Relaxed structures from a DFT study of interstitial B in As2Se3 (P21/c)

They can include metastable forms and reference structures, such as a clean host or a free molecule. Learned potentials proposed many of the starting structures, and made any amorphous part.

A periodic cell (As24BSe36, charge +3), relaxed in r2SCAN+rVV10:
61
Lattice="0 9.9959 0 0.1042 0 12.0943 12.9675 0 0.0064" pbc="T T T"
As 12.415 6.684 0.134
As 8.156 6.819 0.174
Se 0.443 8.562 1.239
Se 8.805 8.873 1.21
Se 4.411 8.842 1.261
Se 6.168 2.172 1.375
Se 10.522 2.055 1.498
Se 1.96 2.204 1.618
Se 2.374 5.514 1.7
Se 10.871 5.925 1.867
Se 6.652 5.984 1.899
B 2.784 3.786 2.733
As 6.091 8.095 2.907
As 10.365 8.06 2.885
As 1.848 7.626 2.966
As 4.793 2.968 3.16
As 12.848 2.992 3.218
As 9.136 3.111 3.207
Se 12.716 0.83 4.213
Se 4.131 0.911 4.161
Se 8.499 1.024 4.191
Se 1.936 3.87 4.608
Se 0.242 6.95 4.638
Se 4.693 7.089 4.618
Se 8.941 7.057 4.599
Se 10.877 3.799 4.859
Se 6.182 3.926 4.855
As 2.61 1.778 5.837
As 6.971 1.85 5.899
As 11.293 1.694 6.033
As 1.697 8.2 6.209
As 6.101 8.295 6.228
As 10.315 8.268 6.238
Se 2.344 6.135 7.204
Se 6.753 6.203 7.209
Se 10.945 6.213 7.294
Se 4.033 2.912 7.43
Se 8.423 3.021 7.482
Se 12.781 2.897 7.568
Se 4.517 9.039 7.909
Se 0.201 9.085 7.915
Se 8.804 9.114 7.962
As 4.005 6.856 8.796
As 8.251 6.974 8.936
As 12.559 6.982 8.928
As 2.663 1.867 9.201
As 7.037 2.013 9.23
As 11.472 1.864 9.373
Se 2.158 4.054 10.121
Se 6.405 4.146 10.168
Se 10.914 4.051 10.246
Se 2.711 7.871 10.616
Se 6.79 8.034 10.669
Se 11.199 8.022 10.683
Se 4.299 1.159 10.846
Se 8.575 1.282 10.96
Se 0.096 1.158 11.071
As 4.826 3.294 11.787
As 0.673 3.349 11.89
As 9.308 3.361 11.925
As 4.401 6.919 12.038

A periodic cell (As24BSe36, charge +1), relaxed in r2SCAN+rVV10:
61
Lattice="0 9.9959 0 0.1042 0 12.0943 12.9675 0 0.0064" pbc="T T T"
As 8.071 6.735 0.244
As 3.701 6.755 0.194
As 12.366 6.781 0.196
Se 4.35 8.805 1.237
Se 12.969 8.848 1.242
Se 8.691 8.805 1.273
Se 6.381 2.011 1.443
Se 1.956 1.897 1.492
Se 10.692 2.016 1.487
Se 2.158 5.938 1.899
Se 6.506 5.906 1.928
Se 10.87 5.914 1.911
As 5.911 8.026 2.91
As 10.253 8.01 2.947
As 1.574 8.059 2.902
As 4.884 3.055 3.064
As 0.557 3.005 3.176
As 9.432 3.192 3.207
Se 4.469 0.945 4.192
Se 8.849 1.025 4.375
Se 12.729 1.079 4.438
Se 0.194 7.012 4.622
Se 4.507 7.035 4.64
Se 8.826 6.973 4.638
Se 2.215 3.795 4.78
Se 6.447 3.9 4.751
Se 10.953 3.971 4.854
As 6.831 1.839 5.813
B 11.707 2.3 5.765
As 2.819 1.761 5.866
As 1.567 8.241 6.23
As 10.237 8.087 6.299
As 5.972 8.155 6.251
As 10.078 1.159 6.481
Se 6.527 6.079 7.321
Se 10.933 6.059 7.343
Se 2.224 6.182 7.27
Se 8.576 2.96 7.366
Se 12.862 2.976 7.372
Se 4.247 2.97 7.458
Se 12.986 9.056 7.929
Se 8.7 8.873 8.034
Se 4.452 9.017 7.951
As 8.123 6.763 9.012
As 3.793 6.918 8.954
As 12.472 6.942 8.987
As 11.53 2.012 9.143
As 2.914 1.875 9.216
As 7.201 1.812 9.28
Se 2.342 3.981 10.25
Se 6.652 3.991 10.177
Se 10.92 4.079 10.233
Se 6.758 7.868 10.711
Se 2.419 7.971 10.673
Se 11.042 7.951 10.686
Se 4.559 1.089 10.827
Se 13.056 1.139 10.813
Se 8.813 1.125 10.9
As 0.751 3.156 11.92
As 5.098 3.173 11.881
As 9.407 3.216 11.942

A periodic cell (As24BSe36, charge -1), relaxed in r2SCAN+rVV10:
61
Lattice="0 9.9959 0 0.1042 0 12.0943 12.9675 0 0.0064" pbc="T T T"
As 8.134 6.732 0.223
As 12.432 6.742 0.216
As 3.815 6.826 0.18
Se 0.125 8.848 1.165
Se 8.778 8.824 1.207
Se 4.455 8.9 1.181
Se 1.987 2.035 1.369
Se 6.253 2.103 1.426
Se 10.655 1.965 1.466
Se 2.303 6.001 1.91
Se 6.55 5.985 1.931
Se 10.965 5.943 1.972
As 1.674 8.128 2.875
As 6.023 8.14 2.879
As 10.332 8.082 2.921
As 0.612 3.112 3.073
As 4.829 3.101 3.125
As 9.41 3.101 3.228
Se 4.306 0.992 4.148
Se 12.916 1.09 4.178
Se 8.762 0.975 4.435
Se 0.281 7.089 4.598
Se 8.933 7.102 4.631
Se 4.612 7.193 4.629
Se 6.439 3.949 4.737
Se 2.158 3.902 4.774
Se 10.959 3.806 4.867
B 11.807 2.063 5.582
As 2.725 1.83 5.831
As 6.863 1.984 5.975
As 10.274 0.876 6.249
As 1.593 8.332 6.246
As 10.48 8.172 6.308
As 6.077 8.312 6.258
Se 6.648 6.182 7.217
Se 2.352 6.272 7.218
Se 12.845 2.739 7.29
Se 10.955 5.85 7.435
Se 4.095 3.064 7.457
Se 8.255 3.151 7.539
Se 12.935 8.96 7.942
Se 8.914 8.873 8.045
Se 4.548 9.124 7.975
As 8.265 6.736 8.939
As 3.912 6.989 8.918
As 11.43 1.849 9.049
As 12.487 6.739 8.965
As 2.716 1.985 9.164
As 6.973 1.984 9.26
Se 10.806 3.964 10.129
Se 2.147 4.106 10.161
Se 6.424 4.1 10.254
Se 2.493 7.983 10.638
Se 11.1 7.838 10.684
Se 6.873 7.866 10.652
Se 13.033 1.144 10.779
Se 8.577 1.144 10.867
Se 4.287 1.201 10.852
As 0.641 3.199 11.855
As 9.373 3.151 11.92
As 4.887 3.253 11.933

A periodic cell (As24BSe36, atomic moments summing to 0.6 μB), relaxed in r2SCAN+rVV10:
61
Lattice="0 9.9959 0 0.1042 0 12.0943 12.9675 0 0.0064" pbc="T T T"
As 8.132 6.737 0.23
As 3.789 6.803 0.178
As 12.441 6.77 0.203
Se 8.786 8.817 1.223
Se 0.095 8.868 1.187
Se 4.438 8.869 1.192
Se 1.96 2.025 1.399
Se 10.659 2.012 1.441
Se 6.277 2.089 1.431
Se 10.964 5.934 1.937
Se 2.272 5.999 1.906
Se 6.561 5.978 1.938
As 10.331 8.049 2.927
As 1.657 8.125 2.878
As 6 8.124 2.888
As 0.585 3.112 3.096
As 4.833 3.104 3.108
As 9.387 3.137 3.188
Se 4.315 0.991 4.137
Se 12.846 1.111 4.237
Se 8.77 0.986 4.358
Se 8.904 7.026 4.619
Se 0.277 7.072 4.601
Se 4.592 7.158 4.628
Se 6.443 3.932 4.749
Se 2.161 3.884 4.778
Se 10.904 3.871 4.847
B 11.752 2.164 5.616
As 2.748 1.817 5.834
As 6.859 1.943 5.929
As 10.217 0.929 6.24
As 1.625 8.298 6.233
As 10.37 8.07 6.312
As 6.055 8.271 6.256
Se 6.613 6.149 7.246
Se 2.343 6.236 7.227
Se 12.812 2.828 7.307
Se 4.165 3.029 7.449
Se 11.007 5.953 7.361
Se 8.351 3.047 7.499
Se 13.01 8.996 7.947
Se 8.852 8.863 8.045
Se 4.529 9.097 7.964
As 3.893 6.974 8.93
As 8.205 6.744 8.972
As 12.54 6.838 8.977
As 11.445 1.899 9.09
As 2.774 1.965 9.169
As 7.026 1.923 9.272
Se 10.843 4.005 10.146
Se 2.191 4.082 10.165
Se 6.48 4.065 10.226
Se 2.487 7.991 10.647
Se 6.848 7.877 10.674
Se 11.109 7.885 10.668
Se 13.03 1.165 10.789
Se 8.639 1.149 10.89
Se 4.332 1.181 10.861
As 0.664 3.222 11.863
As 4.936 3.245 11.919
As 9.362 3.2 11.905

A periodic cell (As24BSe36, charge +2, atomic moments summing to 0.5 μB), relaxed in r2SCAN+rVV10:
61
Lattice="0 9.9959 0 0.1042 0 12.0943 12.9675 0 0.0064" pbc="T T T"
As 12.447 6.683 0.13
As 8.147 6.841 0.131
Se 4.394 8.84 1.228
Se 8.828 8.874 1.192
Se 0.442 8.572 1.252
Se 6.157 2.167 1.418
Se 10.477 2.058 1.501
Se 1.983 2.191 1.629
Se 2.349 5.506 1.731
Se 10.893 5.903 1.843
Se 6.63 5.973 1.84
B 2.744 3.771 2.766
As 6.069 8.086 2.843
As 10.386 8.041 2.852
As 1.841 7.634 2.982
As 4.78 3.003 3.193
As 12.885 2.972 3.236
As 9.138 3.114 3.23
Se 4.152 0.898 4.191
Se 8.487 1.027 4.211
Se 12.736 0.782 4.257
Se 1.872 3.837 4.593
Se 0.221 6.958 4.638
Se 8.972 7.047 4.579
Se 4.714 7.065 4.585
Se 10.91 3.778 4.865
Se 6.185 3.93 4.891
As 2.653 1.657 5.907
As 6.963 1.848 5.926
As 11.317 1.666 6.04
As 1.71 8.194 6.192
As 6.101 8.296 6.184
As 10.368 8.265 6.193
Se 2.355 6.12 7.198
Se 6.769 6.238 7.218
Se 10.994 6.223 7.278
Se 4.031 2.925 7.454
Se 8.413 3.033 7.5
Se 12.792 2.886 7.583
Se 4.485 9.062 7.824
Se 0.235 9.089 7.911
Se 8.869 9.119 7.917
As 3.98 6.901 8.807
As 8.291 7.018 8.933
As 12.605 6.981 8.923
As 2.677 1.891 9.217
As 7.008 2.02 9.231
As 11.45 1.892 9.382
Se 2.153 4.07 10.153
Se 6.406 4.157 10.183
Se 10.874 4.075 10.254
Se 2.632 7.916 10.57
Se 6.849 8.073 10.62
Se 11.233 8.016 10.675
Se 4.304 1.167 10.867
Se 8.543 1.282 10.96
Se 13.028 1.174 11.09
As 4.839 3.296 11.814
As 0.685 3.349 11.926
As 9.273 3.355 11.932
As 4.233 6.882 12.037

A periodic cell (As24BSe36, charge +3), relaxed in r2SCAN+rVV10:
61
Lattice="0 9.9959 0 0.1042 0 12.0943 12.9675 0 0.0064" pbc="T T T"
As 8.052 6.774 0.109
As 3.704 6.746 0.157
As 12.472 6.721 0.279
Se 4.335 8.802 1.215
Se 8.748 8.788 1.171
Se 0.11 8.796 1.273
Se 1.953 1.949 1.458
Se 10.339 2.086 1.502
Se 6.366 1.859 1.57
Se 6.489 5.871 1.768
Se 10.838 5.851 1.842
Se 2.251 5.874 1.882
As 8.479 2.857 2.845
As 5.948 7.97 2.833
As 10.278 7.961 2.847
As 1.695 7.998 2.91
As 0.615 3.005 3.193
As 4.768 2.937 3.251
Se 8.601 0.929 4.243
Se 12.91 0.889 4.183
Se 4.284 0.801 4.259
Se 0.302 6.947 4.612
Se 8.854 6.9 4.557
Se 4.584 6.957 4.571
Se 2.237 3.763 4.841
Se 6.341 3.779 4.89
Se 10.816 3.929 4.866
As 11.307 1.707 5.742
As 2.789 1.712 5.964
As 7.015 1.74 5.966
As 10.329 8.033 6.1
As 1.75 8.175 6.15
As 5.983 8.196 6.161
B 11.443 4.526 6.602
Se 2.375 6.152 7.268
Se 6.541 6.161 7.285
Se 12.617 3.16 7.437
Se 8.452 2.975 7.514
Se 4.207 2.931 7.555
Se 10.977 6.136 7.561
Se 8.892 8.965 7.822
Se 0.228 9.102 7.861
Se 4.459 9.1 7.862
As 3.934 7 8.916
As 8.12 6.956 8.936
As 7.081 1.93 9.229
As 0.118 7.172 9.234
As 2.853 1.928 9.303
As 11.187 2.025 9.423
Se 6.49 4.061 10.226
Se 10.829 4.216 10.331
Se 2.339 4.05 10.353
Se 2.399 8.077 10.592
Se 6.78 8.054 10.628
Se 11.338 8.006 10.681
Se 8.776 1.241 10.86
Se 12.894 1.243 10.925
Se 4.444 1.126 10.954
As 9.21 3.372 11.912
As 5.027 3.232 11.96
As 0.701 3.255 11.991

A periodic cell (As24BSe36, charge +3), relaxed in r2SCAN+rVV10:
61
Lattice="0 9.9959 0 0.1042 0 12.0943 12.9675 0 0.0064" pbc="T T T"
As 3.821 6.757 0.118
As 8.047 6.707 0.208
As 12.277 6.766 0.15
Se 4.471 8.805 1.198
Se 12.874 8.801 1.234
Se 8.622 8.758 1.296
Se 1.962 1.978 1.376
Se 6.317 2.036 1.503
Se 10.564 1.989 1.481
Se 2.214 5.941 1.74
Se 6.49 5.844 1.898
Se 10.805 5.814 1.852
As 1.654 8.07 2.696
As 10.234 7.905 2.91
As 5.98 7.995 2.866
As 0.628 3.025 3.152
As 4.948 3.038 3.249
As 9.266 3.03 3.295
Se 0.113 0.883 4.148
Se 4.397 0.901 4.235
Se 8.654 0.868 4.196
Se 8.874 6.843 4.644
Se 4.535 6.877 4.648
Se 0.508 6.954 4.552
Se 2.208 3.812 4.831
Se 6.552 3.769 4.92
Se 10.895 3.755 4.95
As 11.473 1.596 5.814
As 2.282 7.921 5.826
As 7.112 1.634 5.876
As 2.841 1.757 5.899
As 10.255 8.178 6.149
As 6.054 8.136 6.209
Se 6.626 6.107 7.327
Se 11.114 6.287 7.337
Se 2.237 6.18 7.372
Se 4.3 3.022 7.479
Se 8.458 3.047 7.595
Se 12.742 2.672 7.684
Se 12.894 9.371 7.725
Se 8.687 9.033 7.848
Se 4.531 9.071 7.878
B 12.912 1.027 8.784
As 8.221 6.937 8.966
As 3.934 6.999 8.961
As 12.504 7.308 9.037
As 10.135 1.854 9.077
As 2.951 1.944 9.175
As 6.694 2.045 9.277
Se 10.662 3.888 10.248
Se 2.247 3.993 10.213
Se 6.423 4.176 10.304
Se 0.178 0.892 10.7
Se 6.789 7.939 10.671
Se 2.55 8.034 10.653
Se 10.919 8.034 10.717
Se 4.561 1.194 10.879
Se 8.505 1.172 10.876
As 0.635 3.064 11.777
As 9.188 3.224 12.096
As 4.948 3.268 12.063

A periodic cell (As24BSe36, charge +2, atomic moments summing to 0.5 μB), relaxed in r2SCAN+rVV10:
61
Lattice="0 9.9959 0 0.1042 0 12.0943 12.9675 0 0.0064" pbc="T T T"
As 3.742 6.74 0.137
As 8.057 6.789 0.113
As 12.483 6.704 0.239
Se 0.129 8.782 1.229
Se 4.36 8.809 1.197
Se 8.765 8.808 1.174
Se 1.946 1.975 1.44
Se 10.367 2.083 1.504
Se 6.479 2.055 1.571
Se 10.866 5.842 1.83
Se 6.519 5.906 1.796
Se 2.281 5.876 1.865
As 5.962 8.015 2.835
As 10.303 7.958 2.828
As 1.718 8.003 2.872
As 8.569 2.793 2.992
As 0.573 2.989 3.177
As 4.87 2.96 3.206
Se 4.314 0.822 4.202
Se 12.857 0.867 4.156
Se 8.792 0.87 4.426
Se 8.882 6.895 4.548
Se 0.323 6.95 4.584
Se 4.603 6.962 4.566
Se 2.146 3.743 4.852
Se 6.389 3.739 4.923
Se 10.92 3.942 4.919
As 11.302 1.689 5.764
As 2.792 1.691 5.904
As 7.075 1.707 6.013
As 10.344 8.042 6.089
As 1.753 8.179 6.138
As 5.972 8.219 6.163
B 11.529 4.504 6.662
Se 2.366 6.141 7.238
Se 6.586 6.177 7.249
Se 4.162 2.914 7.537
Se 12.687 3.151 7.532
Se 8.435 2.99 7.574
Se 10.94 6.107 7.586
Se 8.931 8.967 7.828
Se 0.214 9.086 7.841
Se 4.46 9.077 7.885
As 3.914 6.967 8.91
As 8.116 6.961 8.938
As 12.959 7.101 9.133
As 2.737 1.93 9.241
As 7.032 1.961 9.281
As 11.197 2.06 9.401
Se 2.179 4.058 10.249
Se 6.417 4.087 10.24
Se 10.804 4.218 10.35
Se 2.416 8.01 10.589
Se 6.777 8.067 10.624
Se 11.307 7.974 10.661
Se 4.319 1.188 10.943
Se 12.848 1.224 10.932
Se 8.706 1.254 10.908
As 4.892 3.268 11.926
As 0.654 3.245 11.966
As 9.186 3.364 11.959

A periodic cell (As48BSe72, charge +3), relaxed in r2SCAN+rVV10:
121
Lattice="0.1042 9.9959 12.0943 -0.1042 9.9959 -12.0943 -12.9675 9.9959 -0.0064" pbc="T T T"
Se -2.47 12.042 -10.573
Se -6.454 15.918 -10.258
As -11.382 18.041 -9.274
As -3.886 13.018 -8.831
Se -4.459 10.883 -7.872
Se -0.139 10.899 -7.87
Se -12.734 16.987 -7.521
Se -8.431 17.007 -7.524
Se -6.633 13.793 -7.224
Se -2.309 13.798 -7.174
As -5.989 11.735 -6.18
As -1.654 11.742 -6.149
As -10.318 21.731 -6.149
As -2.706 8.082 -5.991
As -11.302 18.216 -5.962
As -7.047 18.253 -5.93
Se -10.664 16.178 -4.873
Se -2.077 16.233 -4.857
Se -6.417 16.219 -4.845
Se -8.891 13.018 -4.565
Se -4.594 12.976 -4.593
Se -0.235 12.972 -4.57
Se -8.921 22.968 -4.557
Se -2.049 6.152 -4.54
Se -4.109 8.984 -4.23
Se -12.805 19.099 -4.213
Se -8.58 19.128 -4.222
Se -4.26 19.142 -4.222
As -4.903 6.947 -3.173
As -9.109 17.018 -3.207
As -4.833 17.035 -3.193
As -0.509 17.046 -3.195
As -6.038 11.966 -2.917
As -12.969 17.114 -2.924
As -10.251 12.016 -2.818
As -1.644 11.974 -2.844
As -10.334 21.978 -2.825
As -5.987 21.971 -2.81
Se -6.614 14.108 -1.914
Se -2.227 14.122 -1.911
Se -10.856 14.105 -1.762
Se -10.896 24.11 -1.848
Se -2.325 4.216 -1.718
Se -6.241 8.032 -1.471
Se -10.613 18.044 -1.504
Se -6.238 18.05 -1.468
Se -1.939 18.012 -1.471
Se -1.677 8.006 -1.419
Se -0.216 1.241 -1.232
Se -4.47 11.228 -1.231
Se -8.743 21.189 -1.181
Se -4.263 21.227 -1.201
Se -8.701 11.206 -1.137
Se -0.13 11.224 -1.11
As -3.844 13.345 -0.307
As -8.034 13.3 -0.153
As -12.457 13.246 -0.115
As -8.1 23.225 -0.102
As -12.401 23.282 -0.126
As -3.81 3.29 0
As -4.845 6.773 0.122
As -9.202 16.737 0.143
As -4.849 16.791 0.107
As -0.525 16.774 0.108
As -9.173 26.779 0.109
As -0.429 6.722 0.272
Se -4.147 8.814 1.145
Se -8.527 8.817 1.205
Se -12.755 18.799 1.237
Se -8.558 18.806 1.165
Se -4.197 18.806 1.215
Se -12.883 28.815 1.185
Se -11.067 11.985 1.449
Se -2.669 12.066 1.447
Se -6.627 11.909 1.527
Se -10.995 22.026 1.456
Se -6.694 21.973 1.468
Se -6.404 15.912 1.789
Se -2.052 15.873 1.787
Se -10.689 25.924 1.822
Se -2.031 5.91 1.9
Se -10.652 15.893 1.894
As -6.933 8.03 2.848
As -4.494 12.884 2.784
As -6.983 18.012 2.836
As -2.607 17.966 2.831
As -2.62 8.039 2.86
As -11.201 18.017 2.92
As -12.423 13.009 3.208
As -8.209 12.969 3.239
As -8.085 23.012 3.196
As -12.366 23.057 3.168
Se -8.684 10.84 4.237
Se -0.078 10.942 4.15
Se -4.385 10.985 4.22
Se -8.687 20.899 4.212
Se -4.031 7.041 4.584
Se -4.03 16.909 4.557
Se -12.659 17.02 4.603
Se -8.357 17.004 4.579
Se -10.768 13.78 4.828
Se -10.804 23.81 4.849
Se -6.637 13.828 4.875
Se -2.158 13.942 4.873
As -1.634 11.73 5.767
As -10.173 21.763 5.926
As -5.963 11.793 5.958
As -2.622 8.265 6.171
As -11.265 18.263 6.189
As -6.959 18.251 6.17
B -1.475 14.543 6.58
Se -10.629 16.215 7.245
Se -6.343 16.194 7.232
Se -4.551 13.024 7.535
Se -0.339 13.175 7.454
Se -8.456 19.11 7.889
Se -12.784 19.157 7.879
As -9.058 17.002 8.906
As -1.869 12.039 9.426
Se -6.453 14.078 10.293
Se -10.454 18.039 10.624

A periodic cell (As48BSe72, charge +1), relaxed in r2SCAN+rVV10:
121
Lattice="0.1042 9.9959 12.0943 -0.1042 9.9959 -12.0943 -12.9675 9.9959 -0.0064" pbc="T T T"
Se -2.357 12.007 -10.628
Se -6.479 15.871 -10.229
As -11.374 18.003 -9.244
As -3.641 13.169 -8.924
Se -4.213 11.016 -7.744
Se -0.346 11.101 -7.688
Se -12.762 16.965 -7.525
Se -8.454 17.005 -7.526
Se -6.616 13.894 -7.362
Se -2.15 13.975 -7.268
B -1.364 12.32 -6.353
As -6.214 11.841 -6.3
As -10.252 21.744 -6.242
As -2.761 8.049 -5.868
As -11.398 18.23 -5.933
As -7.037 18.219 -5.94
As -2.976 11.177 -5.618
Se -10.727 16.183 -4.883
Se -6.377 16.186 -4.85
Se -2.057 16.2 -4.875
Se -2.027 6.026 -4.842
Se -4.51 12.984 -4.768
Se -0.229 13.048 -4.755
Se -8.808 12.971 -4.642
Se -12.951 19.046 -4.237
Se -8.546 19.067 -4.218
Se -4.215 19.097 -4.225
Se -4.282 8.814 -4.118
As -4.9 6.688 -3.178
As -0.488 6.928 -3.196
As -9.152 16.958 -3.216
As -4.788 16.994 -3.202
As -0.485 16.979 -3.206
As -1.569 12.07 -2.996
As -10.173 11.912 -2.883
As -5.889 21.892 -2.885
As -10.248 21.952 -2.934
As -5.919 11.863 -2.841
Se -2.142 4.034 -1.879
Se -10.75 14.013 -1.853
Se -6.427 14.04 -1.928
Se -2.219 14.115 -1.895
Se -10.828 24.062 -1.909
Se -6.241 7.828 -1.48
Se -1.934 7.918 -1.497
Se -10.546 17.972 -1.49
Se -6.198 17.988 -1.472
Se -1.889 18 -1.48
Se -8.507 11.134 -1.286
Se -4.291 11.127 -1.261
Se -0.062 11.194 -1.316
Se -12.946 11.133 -1.232
Se -8.703 21.143 -1.249
Se -4.316 21.142 -1.197
As -3.662 3.21 -0.164
As -12.322 13.176 -0.16
As -7.948 13.192 -0.185
As -3.696 13.196 -0.173
As -12.363 23.218 -0.213
As -8.044 23.2 -0.217
As -4.832 6.67 0.143
As -0.499 6.742 0.099
As -9.145 16.746 0.105
As -4.79 16.771 0.124
As -0.5 16.767 0.124
As -9.164 26.721 0.11
Se -4.217 8.754 1.142
Se -12.827 18.805 1.118
Se -8.518 8.778 1.16
Se -8.478 18.788 1.163
Se -4.142 18.799 1.222
Se -12.855 28.804 1.206
Se -6.583 11.949 1.418
Se -2.287 11.966 1.408
Se -10.982 21.956 1.381
Se -6.629 22.005 1.399
Se -10.984 11.936 1.482
Se -1.989 5.915 1.837
Se -10.66 15.91 1.823
Se -6.314 15.882 1.818
Se -2.014 15.862 1.821
Se -10.692 25.89 1.828
As -6.945 8.01 2.833
As -2.619 8.035 2.813
As -11.263 18.033 2.803
As -6.931 17.978 2.838
As -2.601 17.942 2.888
As -8.008 12.975 3.137
As -12.346 22.988 3.134
As -8.088 23.029 3.057
As -12.378 13.033 3.169
As -3.684 12.983 3.151
Se -8.63 10.87 4.144
Se -4.266 10.865 4.147
Se -12.902 20.875 4.146
Se -8.476 20.913 4.177
Se -12.654 17.02 4.537
Se -4.015 7.051 4.558
Se -4.036 16.883 4.568
Se -8.342 16.968 4.552
Se -6.437 13.748 4.799
Se -10.747 13.804 4.785
Se -2.104 13.764 4.813
Se -10.729 23.768 4.788
As -5.801 11.696 5.861
As -1.461 11.716 5.873
As -10.109 21.731 5.86
As -2.592 8.251 6.15
As -11.25 18.231 6.139
As -6.907 18.133 6.17
Se -6.385 16.046 7.211
Se -10.635 16.174 7.195
Se -8.724 12.955 7.447
Se -4.408 12.922 7.469
Se -0.048 12.924 7.477
Se -8.424 19.035 7.867
Se -12.754 19.088 7.866
As -9.07 16.935 8.877
As -1.454 11.913 9.207
Se -6.397 14.017 10.189
Se -10.445 17.978 10.61

A periodic cell (As48BSe72, charge -1), relaxed in r2SCAN+rVV10:
121
Lattice="0.1042 9.9959 12.0943 -0.1042 9.9959 -12.0943 -12.9675 9.9959 -0.0064" pbc="T T T"
Se -2.425 11.941 -10.577
Se -6.51 15.888 -10.207
As -11.404 18.012 -9.235
As -3.704 13.074 -8.84
Se -0.173 11.071 -7.854
Se -4.335 10.958 -7.653
Se -12.814 16.984 -7.523
Se -8.506 17.074 -7.515
Se -6.739 13.924 -7.342
Se -2.158 13.785 -7.212
B -1.297 12.075 -6.473
As -10.317 21.76 -6.234
As -6.23 11.982 -6.101
As -11.494 18.26 -5.9
As -7.089 18.275 -5.92
As -2.592 8.107 -5.831
As -2.806 10.833 -5.83
Se -2.075 16.15 -4.88
Se -10.764 16.201 -4.889
Se -6.442 16.197 -4.903
Se -0.265 12.838 -4.795
Se -2.07 5.817 -4.696
Se -8.989 12.99 -4.622
Se -4.805 13.184 -4.588
Se -8.888 22.954 -4.617
Se -0.139 8.96 -4.218
Se -4.239 19.046 -4.194
Se -8.6 19.086 -4.191
Se -4.151 8.814 -4.092
As -4.806 6.679 -3.177
As -0.562 6.75 -3.171
As -4.857 16.926 -3.223
As -0.512 16.924 -3.204
As -9.19 16.954 -3.219
As -1.67 11.918 -3.037
As -10.335 11.916 -2.878
As -6.064 11.998 -2.86
As -10.319 21.942 -2.918
As -5.986 21.898 -2.859
Se -2.246 14.028 -1.971
Se -10.915 14.042 -1.905
Se -10.902 24.047 -1.897
Se -2.273 3.981 -1.841
Se -6.651 14.093 -1.837
Se -6.206 7.825 -1.488
Se -1.967 7.831 -1.451
Se -10.574 17.946 -1.472
Se -6.235 17.946 -1.483
Se -1.921 17.942 -1.482
Se -0.098 11.147 -1.317
Se -4.429 11.166 -1.277
Se -0.062 1.134 -1.186
Se -8.731 11.153 -1.229
Se -8.775 21.136 -1.225
Se -4.444 21.104 -1.171
As -12.395 13.193 -0.153
As -3.744 13.203 -0.224
As -12.46 23.18 -0.225
As -8.119 23.183 -0.175
As -3.734 3.14 -0.089
As -8.138 13.197 -0.124
As -0.533 6.691 0.145
As -9.145 16.742 0.116
As -4.822 16.744 0.13
As -0.526 16.723 0.132
As -9.175 26.715 0.137
As -4.848 6.662 0.161
Se -12.84 18.764 1.143
Se -4.211 8.744 1.161
Se -8.537 8.788 1.158
Se -8.482 18.789 1.171
Se -4.17 18.788 1.192
Se -12.854 28.775 1.174
Se -10.958 11.982 1.411
Se -6.685 11.977 1.422
Se -2.371 11.965 1.395
Se -11.072 21.961 1.402
Se -6.724 21.99 1.454
Se -10.64 15.902 1.848
Se -6.348 15.884 1.835
Se -2.046 15.876 1.84
Se -2.01 5.876 1.903
Se -10.699 25.889 1.861
As -6.971 8.034 2.843
As -2.64 8.003 2.846
As -11.263 18.021 2.824
As -6.911 17.999 2.849
As -2.62 17.988 2.887
As -3.763 12.986 3.14
As -12.311 13.074 3.126
As -12.467 22.979 3.134
As -8.187 23.004 3.119
As -8.081 12.987 3.161
Se -4.371 10.871 4.141
Se -0.071 10.863 4.14
Se -8.68 10.877 4.156
Se -8.672 20.894 4.172
Se -4.05 7.014 4.581
Se -12.652 17.005 4.562
Se -8.309 17.015 4.589
Se -4.021 17.008 4.591
Se -10.732 13.841 4.797
Se -6.503 13.772 4.821
Se -2.215 13.763 4.838
Se -10.896 23.755 4.818
As -5.882 11.714 5.875
As -1.581 11.686 5.878
As -10.237 21.71 5.871
As -2.631 8.213 6.171
As -11.26 18.222 6.17
As -6.87 18.183 6.21
Se -6.324 16.082 7.218
Se -10.612 16.17 7.214
Se -0.131 12.801 7.494
Se -4.477 12.909 7.5
Se -12.787 19.046 7.89
Se -8.414 19.044 7.907
As -9.044 16.931 8.896
As -1.553 11.861 9.243
Se -6.473 14.019 10.232
Se -10.462 17.938 10.616
